Relaxed structures from a DFT study of P on Al's site in Al2O3 (R-3c)

They can include metastable forms and reference structures, such as a clean host or a free molecule. Learned potentials proposed many of the starting structures, and made any amorphous part.

A periodic cell (Al75O114P, charge +2), relaxed in r2SCAN:
190
Lattice="7.1392 9.6176 4.3319 11.8987 -1.3739 -4.3319 -4.7595 10.9915 -4.3319" pbc="T T T"
O 7.83 8.319 -7.466
O 5.67 9.67 -7.466
O 7.92 10.864 -7.465
P 7.14 9.617 -6.648
Al 7.14 6.831 -6.262
Al 4.726 11.01 -6.262
Al 9.553 11.012 -6.262
O 6.461 8.424 -5.475
O 8.513 9.627 -5.475
O 6.445 10.802 -5.476
O 8.783 4.247 -5.426
O 6.219 5.502 -5.416
O 10.971 5.501 -5.416
O 4.045 6.77 -5.424
O 8.778 6.771 -5.425
O 1.659 8.358 -5.416
O 11.153 8.362 -5.425
O 3.855 9.622 -5.425
O 1.667 10.879 -5.426
O 11.164 10.879 -5.415
O 4.036 12.473 -5.415
O 8.785 12.46 -5.425
O 6.221 13.721 -5.425
O 10.969 13.726 -5.427
O 8.789 14.994 -5.416
Al 7.138 4.118 -4.571
Al 11.897 4.121 -4.577
Al 0.001 8.246 -4.577
Al 9.529 8.209 -4.559
Al 4.725 8.252 -4.559
Al 2.378 12.369 -4.571
Al 7.165 12.392 -4.559
Al 11.903 12.366 -4.571
Al 9.521 16.486 -4.577
Al 11.871 1.375 -4.102
Al 4.758 5.497 -4.091
Al 9.519 5.483 -4.089
Al -2.364 9.642 -4.102
Al 2.369 9.624 -4.089
Al 11.899 9.615 -4.091
Al 4.762 13.74 -4.091
Al 9.531 13.746 -4.089
Al 11.913 17.836 -4.102
Al 7.14 9.618 -3.987
O 8.11 -0.033 -3.267
O 7.872 2.851 -3.252
O 5.684 4.127 -3.251
O 10.442 4.112 -3.253
O 7.871 5.381 -3.252
O 5.505 7.004 -3.282
O 10.245 6.977 -3.251
O 3.3 8.249 -3.25
O 8.059 8.236 -3.26
O 0.72 9.511 -3.253
O 5.483 9.512 -3.26
O 10.22 9.508 -3.282
O 3.105 11.103 -3.252
O 7.876 11.105 -3.26
O 12.623 11.103 -3.251
O 5.694 12.34 -3.282
O 0.914 12.367 -3.252
O 10.443 12.369 -3.252
O -1.703 13.602 -3.267
O 3.112 13.624 -3.251
O 7.875 13.627 -3.251
O 12.634 13.635 -3.252
O 10.257 15.23 -3.253
O 15.012 15.284 -3.267
O 10.239 1.237 -3.25
O 12.618 2.832 -3.247
O 3.111 5.387 -3.25
O 12.626 5.374 -3.249
O 0.721 6.989 -3.249
O 12.818 8.244 -3.25
O -1.476 8.266 -3.247
O -1.667 11.124 -3.25
O 5.491 15.222 -3.25
O 8.072 16.491 -3.249
O 12.848 16.492 -3.25
O 10.277 17.755 -3.247
Al 4.769 2.75 -2.416
Al 9.516 2.752 -2.407
Al 14.267 2.754 -2.411
Al -2.368 6.877 -2.411
Al 2.375 6.868 -2.407
Al 7.139 6.857 -2.4
Al 11.904 6.866 -2.407
Al 0.006 10.992 -2.407
Al 4.749 10.998 -2.4
Al 9.531 10.998 -2.401
Al 14.273 10.998 -2.416
Al 2.378 15.105 -2.416
Al 7.141 15.119 -2.407
Al 11.897 15.108 -2.407
Al 9.52 19.222 -2.411
Al 4.777 -0.007 -1.941
Al 2.376 4.118 -1.92
Al 7.142 4.12 -1.924
Al 11.896 4.121 -1.925
Al 0.002 8.247 -1.925
Al 4.754 8.243 -1.914
Al 9.523 8.239 -1.914
Al 14.285 8.242 -1.92
Al 2.377 12.365 -1.924
Al 7.142 12.371 -1.914
Al 11.9 12.369 -1.924
Al 16.656 12.384 -1.941
Al -0.015 16.476 -1.941
Al 4.758 16.493 -1.92
Al 9.522 16.485 -1.925
O 4.057 1.48 -1.096
O 6.222 2.749 -1.086
O -0.735 4.003 -1.084
O 4.024 4 -1.078
O 8.795 4.006 -1.083
O 1.647 5.601 -1.082
O 6.408 5.608 -1.089
O 11.171 5.607 -1.081
O 15.94 5.605 -1.084
O 3.838 6.867 -1.087
O 8.596 6.869 -1.083
O 13.364 6.869 -1.082
O 1.65 8.132 -1.081
O 6.411 8.135 -1.09
O 11.173 8.133 -1.087
O 4.031 9.731 -1.083
O 8.788 9.728 -1.09
O 13.563 9.729 -1.079
O 1.453 10.99 -1.084
O 6.22 10.99 -1.09
O 10.978 10.988 -1.089
O 15.729 11.016 -1.096
O 4.033 12.256 -1.089
O 8.792 12.253 -1.083
O 13.547 12.257 -1.086
O 1.651 13.847 -1.086
O 6.409 13.852 -1.087
O 11.172 13.857 -1.083
O 3.832 15.125 -1.079
O 8.598 15.114 -1.081
O 1.634 16.357 -1.096
O 6.408 16.382 -1.082
O 6.215 19.245 -1.084
O 1.444 2.716 -1.048
O 15.965 8.136 -1.048
O 4.01 18.001 -1.048
Al 2.438 1.362 -0.299
Al 16.64 9.674 -0.299
Al 2.341 17.817 -0.299
Al 4.757 5.492 -0.248
Al 9.52 5.494 -0.238
Al 2.378 9.619 -0.238
Al 7.14 9.618 -0.241
Al 11.904 9.617 -0.248
Al 4.758 13.744 -0.248
Al 9.521 13.741 -0.238
Al 4.763 2.75 0.235
Al 2.378 6.871 0.241
Al 7.14 6.869 0.24
Al 11.9 6.867 0.241
Al 4.759 10.992 0.24
Al 9.52 10.992 0.24
Al 14.276 10.993 0.235
Al 2.381 15.11 0.235
Al 7.142 15.115 0.241
O 5.481 4.227 1.078
O 3.297 5.492 1.079
O 8.06 5.5 1.091
O 5.49 6.755 1.081
O 10.245 6.76 1.092
O 3.112 8.357 1.092
O 7.869 8.356 1.089
O 12.634 8.353 1.078
O 5.683 9.617 1.089
O 10.444 9.621 1.082
O 3.114 10.879 1.091
O 7.868 10.879 1.089
O 12.638 10.876 1.078
O 5.485 12.477 1.081
O 10.245 12.474 1.091
O 8.062 13.736 1.092
O 3.301 13.75 1.078
O 5.488 15.008 1.079
Al 4.763 8.237 1.915
Al 9.524 8.25 1.915
Al 7.132 12.366 1.915
Al 7.14 9.618 2.401
O 6.23 8.242 3.265
O 8.786 9.517 3.265
O 6.404 11.093 3.265

A periodic cell (Al75O114P), relaxed in r2SCAN:
190
Lattice="7.1392 9.6176 4.3319 11.8987 -1.3739 -4.3319 -4.7595 10.9915 -4.3319" pbc="T T T"
O 7.855 8.212 -7.719
O 5.559 9.709 -7.718
O 8.005 10.937 -7.718
P 7.145 9.618 -7.014
Al 7.102 6.859 -6.195
Al 4.773 11.028 -6.199
Al 9.552 10.964 -6.196
O 8.783 4.246 -5.426
O 6.204 5.459 -5.419
O 10.973 5.505 -5.426
O 4.021 6.742 -5.412
O 8.793 6.781 -5.44
O 1.664 8.356 -5.426
O 11.192 8.354 -5.412
O 3.858 9.605 -5.439
O 1.668 10.881 -5.426
O 11.212 10.886 -5.419
O 4.009 12.507 -5.42
O 8.773 12.466 -5.44
O 10.972 13.726 -5.426
O 6.211 13.758 -5.412
O 8.787 14.992 -5.426
O 6.386 8.19 -5.242
O 8.755 9.677 -5.247
O 6.283 10.986 -5.244
Al 7.138 4.111 -4.572
Al 11.895 4.139 -4.582
Al 0.019 8.24 -4.582
Al 2.375 12.374 -4.573
Al 11.912 12.369 -4.572
Al 9.509 16.475 -4.582
Al 4.751 8.222 -4.537
Al 9.545 8.246 -4.538
Al 7.128 12.386 -4.538
Al 11.867 1.416 -4.154
Al -2.323 9.626 -4.155
Al 7.141 9.618 -4.21
Al 11.881 17.813 -4.153
Al 4.755 5.484 -4.085
Al 9.513 5.499 -4.101
Al 2.389 9.623 -4.101
Al 11.915 9.618 -4.085
Al 9.522 13.731 -4.101
Al 4.755 13.751 -4.085
O 8.103 -0.014 -3.259
O 10.257 1.25 -3.254
O 12.618 2.848 -3.264
O 7.875 2.858 -3.256
O 10.439 4.122 -3.262
O 3.101 5.378 -3.25
O 7.863 5.388 -3.261
O 12.627 5.379 -3.255
O 0.728 6.985 -3.255
O 10.257 6.969 -3.254
O 3.289 8.243 -3.254
O 12.833 8.239 -3.251
O -1.459 8.26 -3.264
O 0.733 9.51 -3.262
O -1.662 11.104 -3.254
O 3.117 11.107 -3.261
O 0.92 12.363 -3.256
O 10.444 12.359 -3.261
O -1.683 13.599 -3.259
O 7.877 13.641 -3.254
O 12.629 13.633 -3.256
O 5.49 15.237 -3.25
O 10.253 15.222 -3.262
O 15.001 15.269 -3.259
O 8.068 16.488 -3.255
O 12.831 16.502 -3.253
O 10.264 17.745 -3.264
O 5.682 4.111 -3.249
O 5.449 6.937 -3.19
O 8.082 8.247 -3.23
O 5.484 9.489 -3.229
O 10.307 9.493 -3.192
O 7.859 11.117 -3.23
O 12.64 11.108 -3.25
O 5.666 12.423 -3.191
O 3.102 13.635 -3.25
Al 4.763 2.745 -2.412
Al 14.264 2.733 -2.416
Al 9.522 2.754 -2.405
Al -2.383 6.892 -2.416
Al 2.379 6.87 -2.409
Al 7.136 6.884 -2.422
Al 11.902 6.867 -2.41
Al 0.008 10.988 -2.405
Al 4.776 10.989 -2.422
Al 9.511 10.98 -2.422
Al 14.282 10.995 -2.412
Al 2.378 15.114 -2.412
Al 7.143 15.116 -2.41
Al 11.895 15.111 -2.405
Al 9.542 19.23 -2.416
Al 4.782 -0.005 -1.946
Al 2.379 4.125 -1.938
Al 7.139 4.127 -1.926
Al 11.894 4.121 -1.931
Al 0.004 8.25 -1.931
Al 4.764 8.244 -1.921
Al 9.519 8.246 -1.922
Al 14.278 8.24 -1.938
Al 2.387 12.366 -1.927
Al 7.14 12.363 -1.922
Al 11.898 12.362 -1.926
Al 16.654 12.386 -1.946
Al -0.012 16.473 -1.946
Al 4.766 16.489 -1.938
Al 9.525 16.483 -1.931
O 4.045 1.479 -1.095
O 1.453 2.753 -1.102
O 6.214 2.751 -1.085
O -0.735 4.025 -1.101
O 4.024 4.003 -1.083
O 8.789 4.022 -1.088
O 1.644 5.606 -1.091
O 6.414 5.6 -1.079
O 11.175 5.606 -1.089
O 15.923 5.593 -1.1
O 3.827 6.869 -1.077
O 8.601 6.866 -1.084
O 13.363 6.863 -1.092
O 1.649 8.13 -1.089
O 6.412 8.126 -1.078
O 11.179 8.122 -1.078
O 15.929 8.124 -1.104
O 4.028 9.729 -1.083
O 8.798 9.732 -1.078
O 13.562 9.726 -1.084
O 1.472 10.989 -1.088
O 6.214 10.996 -1.078
O 10.984 10.997 -1.08
O 15.738 11.006 -1.095
O 13.551 12.248 -1.085
O 4.025 12.257 -1.08
O 8.794 12.258 -1.083
O 11.164 13.842 -1.088
O 1.659 13.855 -1.085
O 6.418 13.863 -1.078
O 3.838 15.125 -1.083
O 8.599 15.118 -1.089
O 1.641 16.37 -1.095
O 6.416 16.384 -1.091
O 4.04 17.977 -1.102
O 6.236 19.235 -1.101
Al 2.403 1.379 -0.286
Al 4.759 5.493 -0.254
Al 7.141 9.618 -0.267
Al 11.905 9.617 -0.254
Al 16.645 9.633 -0.285
Al 4.76 13.744 -0.254
Al 2.376 17.842 -0.285
Al 9.523 5.5 -0.249
Al 2.385 9.614 -0.249
Al 9.516 13.739 -0.249
Al 4.755 2.744 0.239
Al 2.379 6.864 0.233
Al 7.14 6.864 0.226
Al 11.907 6.871 0.233
Al 4.757 10.996 0.226
Al 9.527 10.993 0.226
Al 14.287 10.988 0.239
Al 2.382 15.122 0.239
Al 7.137 15.118 0.233
O 5.481 4.224 1.081
O 3.293 5.482 1.075
O 8.061 5.498 1.082
O 5.484 6.748 1.071
O 10.256 6.76 1.073
O 3.109 8.349 1.072
O 7.87 8.354 1.066
O 12.647 8.353 1.075
O 5.683 9.618 1.066
O 10.456 9.618 1.07
O 3.113 10.882 1.082
O 7.871 10.881 1.066
O 12.642 10.876 1.08
O 5.484 12.488 1.07
O 10.249 12.474 1.082
O 8.058 13.744 1.073
O 3.301 13.753 1.081
O 5.483 15.019 1.075
Al 4.761 8.241 1.889
Al 9.524 8.246 1.888
Al 7.138 12.367 1.888
Al 7.141 9.618 2.364
O 6.217 8.227 3.206
O 8.809 9.514 3.205
O 6.398 11.114 3.205

A periodic cell (Al75O114P, charge -2), relaxed in r2SCAN:
190
Lattice="7.1392 9.6176 4.3319 11.8987 -1.3739 -4.3319 -4.7595 10.9915 -4.3319" pbc="T T T"
O 8.005 7.886 -7.639
P 7.139 9.617 -7.598
O 5.207 9.732 -7.639
O 8.205 11.234 -7.639
Al 7.132 6.945 -6.22
Al 9.457 10.947 -6.22
Al 4.828 10.96 -6.22
O 8.792 4.227 -5.411
O 6.214 5.489 -5.418
O 10.979 5.503 -5.419
O 4.018 6.75 -5.403
O 8.802 6.747 -5.406
O 1.657 8.35 -5.419
O 11.184 8.348 -5.403
O 3.821 9.612 -5.406
O 1.645 10.881 -5.411
O 11.177 10.88 -5.418
O 4.027 12.483 -5.418
O 8.794 12.493 -5.406
O 10.981 13.743 -5.411
O 6.217 13.755 -5.403
O 8.783 15 -5.419
O 6.375 8.229 -5.26
O 8.724 9.649 -5.26
O 6.319 10.974 -5.26
Al 7.138 4.134 -4.579
Al 11.901 4.157 -4.574
Al 0.029 8.224 -4.574
Al 2.391 12.36 -4.579
Al 11.889 12.358 -4.579
Al 9.488 16.472 -4.574
Al 4.761 8.238 -4.539
Al 9.523 8.247 -4.539
Al 7.134 12.367 -4.539
Al 7.139 9.617 -4.298
Al 11.883 1.457 -4.128
Al 4.763 5.5 -4.087
Al 9.512 5.501 -4.092
Al -2.3 9.59 -4.129
Al 2.388 9.621 -4.092
Al 11.893 9.618 -4.087
Al 4.762 13.734 -4.087
Al 9.518 13.73 -4.092
Al 11.835 17.806 -4.129
O 7.994 0.05 -3.252
O 7.866 2.873 -3.252
O 12.629 2.902 -3.259
O 5.683 4.12 -3.251
O 12.627 5.4 -3.252
O 0.743 6.973 -3.252
O -1.421 8.22 -3.259
O 12.628 11.104 -3.251
O 0.935 12.36 -3.252
O 3.107 13.627 -3.251
O 12.616 13.619 -3.252
O -1.574 13.661 -3.252
O 14.997 15.141 -3.252
O 8.048 16.479 -3.252
O 10.21 17.73 -3.259
O 10.252 1.263 -3.249
O 10.435 4.126 -3.247
O 3.106 5.385 -3.249
O 7.863 5.393 -3.247
O 5.455 6.944 -3.18
O 10.254 6.971 -3.243
O 3.29 8.243 -3.243
O 8.078 8.244 -3.224
O 12.821 8.241 -3.249
O 0.736 9.509 -3.247
O 5.481 9.491 -3.225
O 10.296 9.495 -3.18
O -1.653 11.099 -3.249
O 3.119 11.103 -3.247
O 7.859 11.117 -3.225
O 5.667 12.413 -3.18
O 10.436 12.357 -3.247
O 7.874 13.638 -3.243
O 5.491 15.226 -3.249
O 10.248 15.217 -3.247
O 12.818 16.49 -3.249
Al 9.517 2.736 -2.398
Al 14.283 2.728 -2.41
Al 4.761 2.756 -2.408
Al -2.399 6.875 -2.41
Al 2.388 6.876 -2.404
Al 7.137 6.898 -2.407
Al 11.889 6.873 -2.404
Al -0.009 10.999 -2.398
Al 4.785 10.979 -2.407
Al 9.495 10.975 -2.407
Al 14.27 10.989 -2.408
Al 2.386 15.108 -2.408
Al 7.141 15.103 -2.404
Al 11.91 15.117 -2.398
Al 9.534 19.249 -2.41
Al 4.766 -0.004 -1.934
Al 2.386 4.137 -1.942
Al 7.145 4.136 -1.93
Al 11.894 4.121 -1.928
Al 0.002 8.248 -1.928
Al 14.263 8.242 -1.942
Al 4.78 8.254 -1.914
Al 9.5 8.256 -1.914
Al 7.138 12.343 -1.914
Al 2.389 12.354 -1.93
Al 11.884 12.363 -1.93
Al 16.658 12.372 -1.934
Al -0.006 16.484 -1.934
Al 4.769 16.474 -1.942
Al 9.522 16.484 -1.928
O 4.061 1.497 -1.091
O 1.467 2.781 -1.128
O 6.23 2.754 -1.085
O 4.043 4.023 -1.097
O 8.79 4.013 -1.083
O -0.727 4.061 -1.092
O 1.655 5.618 -1.088
O 6.419 5.604 -1.074
O 11.171 5.603 -1.086
O 15.885 5.584 -1.092
O 3.832 6.876 -1.073
O 8.602 6.864 -1.075
O 13.346 6.867 -1.088
O 1.647 8.133 -1.086
O 11.167 8.123 -1.073
O 15.896 8.123 -1.127
O 4.023 9.727 -1.074
O 13.532 9.733 -1.097
O 1.46 10.99 -1.084
O 10.975 11 -1.074
O 15.711 11.011 -1.091
O 4.024 12.248 -1.074
O 8.792 12.261 -1.075
O 13.537 12.262 -1.084
O 1.65 13.836 -1.085
O 11.168 13.849 -1.083
O 6.419 13.853 -1.073
O 3.843 15.096 -1.097
O 8.6 15.116 -1.086
O 1.646 16.343 -1.091
O 6.418 16.367 -1.088
O 4.055 17.948 -1.128
O 6.26 19.208 -1.092
O 6.414 8.134 -1.045
O 8.787 9.732 -1.045
O 6.217 10.987 -1.045
Al 2.436 1.439 -0.244
Al 4.765 5.503 -0.247
Al 9.52 5.495 -0.246
Al 2.378 9.617 -0.246
Al 11.89 9.619 -0.247
Al 16.574 9.633 -0.244
Al 4.763 13.731 -0.247
Al 9.519 13.741 -0.246
Al 2.408 17.78 -0.244
Al 7.139 9.617 -0.124
Al 4.796 2.759 0.242
Al 2.382 6.867 0.238
Al 7.143 6.876 0.248
Al 11.9 6.872 0.238
Al 4.763 10.985 0.248
Al 9.512 10.991 0.248
Al 14.25 11.018 0.242
Al 2.371 15.075 0.242
Al 7.136 15.112 0.238
O 5.503 4.238 1.08
O 3.298 5.489 1.079
O 8.064 5.485 1.078
O 5.475 6.745 1.074
O 10.258 6.753 1.07
O 3.099 8.349 1.07
O 7.867 8.335 1.11
O 12.636 8.355 1.079
O 5.665 9.629 1.11
O 10.459 9.612 1.075
O 3.098 10.883 1.078
O 7.886 10.889 1.11
O 12.616 10.89 1.08
O 5.484 12.495 1.074
O 10.255 12.484 1.077
O 3.299 13.724 1.08
O 8.061 13.751 1.07
O 5.484 15.008 1.079
Al 9.512 8.241 1.897
Al 4.761 8.251 1.897
Al 7.145 12.36 1.897
Al 7.139 9.617 2.791
O 6.158 8.12 3.217
O 8.926 9.516 3.218
O 6.334 11.216 3.218

A periodic cell (Al75O114P, charge -4), relaxed in r2SCAN:
190
Lattice="7.1392 9.6176 4.3319 11.8987 -1.3739 -4.3319 -4.7595 10.9915 -4.3319" pbc="T T T"
O 5.234 9.728 -7.635
O 8.259 11.249 -7.622
P 7.6 8.67 -7.462
O 9.101 8.228 -6.73
Al 4.9 10.889 -6.268
Al 9.416 10.966 -6.265
Al 6.987 6.914 -6.188
O 8.791 4.156 -5.4
O 6.168 5.446 -5.398
O 10.98 5.481 -5.423
O 3.985 6.732 -5.373
O 11.211 8.34 -5.416
O 1.658 8.35 -5.424
O 3.814 9.605 -5.395
O 1.65 10.888 -5.407
O 11.182 10.885 -5.432
O 4.045 12.467 -5.419
O 8.801 12.535 -5.401
O 6.225 13.745 -5.402
O 10.996 13.762 -5.394
O 8.79 15.021 -5.424
O 8.684 6.551 -5.286
O 6.339 10.945 -5.257
O 6.332 8.196 -5.117
O 8.704 9.853 -5.086
Al 9.401 8.227 -4.914
Al 7.144 4.11 -4.572
Al 11.894 4.116 -4.573
Al 0.037 8.211 -4.592
Al 2.415 12.365 -4.585
Al 11.889 12.351 -4.586
Al 9.509 16.484 -4.574
Al 4.71 8.233 -4.507
Al 7.144 12.349 -4.545
Al 7.115 9.62 -4.227
Al 11.914 1.354 -4.061
Al 4.756 5.485 -4.077
Al -2.246 9.648 -4.081
Al 2.383 9.629 -4.096
Al 11.852 9.601 -4.093
Al 4.774 13.734 -4.095
Al 9.506 13.732 -4.105
Al 11.883 17.833 -4.065
Al 9.509 5.484 -4.049
O -1.478 11.251 -3.383
O 7.982 0.042 -3.256
O 12.626 2.907 -3.259
O 5.68 4.104 -3.251
O 12.628 5.393 -3.257
O 0.793 6.945 -3.263
O -1.325 8.096 -3.337
O 12.828 8.237 -3.26
O 12.629 11.096 -3.259
O 0.982 12.389 -3.256
O 10.432 12.358 -3.253
O -1.529 13.741 -3.263
O 5.495 15.228 -3.253
O 15.009 15.179 -3.251
O 12.67 16.387 -3.254
O 8.045 16.485 -3.257
O 10.202 17.723 -3.255
O 10.256 1.253 -3.25
O 7.865 2.851 -3.247
O 10.433 4.103 -3.237
O 7.847 5.349 -3.206
O 3.106 5.371 -3.24
O 10.267 6.944 -3.241
O 3.28 8.246 -3.228
O 8.069 8.234 -3.24
O 0.751 9.508 -3.249
O 5.458 9.501 -3.18
O 3.123 11.107 -3.246
O 7.821 11.148 -3.166
O 5.658 12.417 -3.179
O 3.13 13.642 -3.244
O 7.865 13.647 -3.243
O 12.618 13.598 -3.245
O 10.204 15.201 -3.237
O 5.427 6.915 -3.136
O 10.33 9.523 -3.143
Al 9.517 2.7 -2.398
Al 14.289 2.736 -2.422
Al 4.762 2.751 -2.414
Al -2.411 6.875 -2.39
Al 2.396 6.863 -2.393
Al 7.14 6.89 -2.421
Al 11.884 6.867 -2.417
Al 0.02 11.032 -2.415
Al 4.774 10.994 -2.401
Al 9.491 10.968 -2.431
Al 14.271 10.983 -2.413
Al 2.399 15.126 -2.401
Al 7.144 15.107 -2.409
Al 11.846 15.062 -2.394
Al 9.547 19.253 -2.419
Al 0.012 8.225 -1.954
Al 9.523 8.246 -2.033
Al 4.774 0.012 -1.94
Al 2.396 4.132 -1.935
Al 7.15 4.13 -1.92
Al 11.901 4.113 -1.93
Al 14.262 8.24 -1.945
Al 4.771 8.252 -1.9
Al 11.885 12.343 -1.936
Al 16.664 12.341 -1.918
Al 2.394 12.372 -1.932
Al 7.133 12.359 -1.912
Al 0.012 16.498 -1.913
Al 4.785 16.483 -1.946
Al 9.512 16.483 -1.931
O 4.075 1.533 -1.131
O 1.48 2.785 -1.146
O 6.247 2.759 -1.081
O -0.724 4.003 -1.081
O 4.061 4.044 -1.108
O 8.799 4.006 -1.078
O 1.657 5.609 -1.08
O 6.421 5.603 -1.057
O 11.175 5.591 -1.084
O 15.902 5.602 -1.096
O 3.828 6.879 -1.06
O 8.604 6.87 -1.088
O 13.351 6.865 -1.095
O 1.65 8.128 -1.085
O 6.412 8.134 -1.056
O 11.176 8.113 -1.086
O 15.887 8.126 -1.14
O 4.018 9.728 -1.061
O 8.79 9.723 -1.076
O 13.527 9.727 -1.11
O 1.47 11 -1.092
O 6.202 10.995 -1.051
O 10.98 11.007 -1.064
O 15.729 10.968 -1.093
O 13.544 12.243 -1.089
O 4.025 12.257 -1.066
O 8.787 12.261 -1.07
O 6.412 13.848 -1.065
O 11.145 13.826 -1.086
O 1.659 13.857 -1.086
O 3.854 15.108 -1.092
O 8.599 15.104 -1.087
O 6.44 16.349 -1.113
O 1.674 16.381 -1.083
O 4.09 17.952 -1.137
O 6.27 19.222 -1.104
Al 9.525 5.504 -0.255
Al 11.888 9.609 -0.259
Al 2.415 1.439 -0.241
Al 4.769 5.509 -0.23
Al 2.366 9.622 -0.246
Al 7.149 9.621 -0.223
Al 16.631 9.574 -0.221
Al 4.76 13.738 -0.229
Al 9.507 13.73 -0.238
Al 2.452 17.868 -0.209
Al 4.808 2.768 0.235
Al 2.378 6.869 0.245
Al 7.15 6.875 0.233
Al 11.904 6.875 0.224
Al 4.761 10.983 0.249
Al 9.522 10.986 0.226
Al 14.268 10.994 0.234
Al 2.371 15.112 0.244
Al 7.137 15.109 0.244
O 10.471 9.609 1.049
O 5.524 4.258 1.084
O 3.312 5.511 1.087
O 8.075 5.497 1.074
O 5.491 6.766 1.084
O 10.266 6.76 1.061
O 7.873 8.349 1.085
O 3.101 8.352 1.069
O 12.641 8.353 1.073
O 5.682 9.619 1.089
O 3.1 10.884 1.072
O 7.866 10.889 1.063
O 12.625 10.889 1.07
O 5.488 12.469 1.096
O 10.252 12.48 1.072
O 3.296 13.724 1.075
O 8.055 13.743 1.073
O 5.486 14.985 1.087
Al 4.753 8.256 1.937
Al 9.532 8.251 1.921
Al 7.156 12.357 1.942
Al 7.173 9.607 2.461
O 8.902 9.589 3.109
O 6.182 8.22 3.22
O 6.421 11.097 3.259
